Relaxed structures: WMoSTe3

In a sheet of WMoSTe3, every Mo atom was replaced by Nb, Hf or Ta. Each began in the structure of WMoSTe3, and the atoms and the in-plane lattice relaxed within its symmetry.

A sheet of WMoSTe3, relaxed in PBEsol:
6
Lattice="5.8753 0 0 0 3.407 0 0 0 16.812" pbc="T T F"
Te 4.421 0 6.535
S 1.508 1.703 6.929
Mo 2.418 0 8.38
W 5.484 1.703 8.362
Te 4.431 0 10.175
Te 1.514 1.703 10.284

A sheet of WNbSTe3, relaxed in PBEsol:
6
Lattice="6.0191 0 0 0 3.4966 0 0 0 16.8436" pbc="T T F"
Te 4.566 0 6.58
S 1.536 1.748 6.926
Nb 2.399 0 8.364
W 5.679 1.748 8.371
Te 4.559 0 10.136
Te 1.52 1.748 10.352

A sheet of WHfSTe3, relaxed in PBEsol:
6
Lattice="6.2389 0 0 0 3.4865 0 0 0 16.8706" pbc="T T F"
Te 4.792 0 6.596
S 1.554 1.743 6.883
Hf 2.473 0 8.34
W 5.89 1.743 8.406
Te 4.751 0 10.151
Te 1.54 1.743 10.436

A sheet of WTaSTe3, relaxed in PBEsol:
6
Lattice="6.0195 0 0 0 3.4945 0 0 0 16.8436" pbc="T T F"
Te 4.563 0 6.582
S 1.545 1.747 6.925
Ta 2.397 0 8.363
W 5.679 1.747 8.375
Te 4.555 0 10.134
Te 1.523 1.747 10.351

A sheet of WHfSTe3, held on the lattice of WMoSTe3, relaxed in PBEsol:
6
Lattice="5.8751 0 0 0 3.407 0 0 0 16.812" pbc="T T F"
Te 4.513 0 6.507
S 1.473 1.703 6.788
Hf 2.326 0 8.299
W 5.51 1.703 8.398
Te 4.475 0 10.205
Te 1.48 1.703 10.469
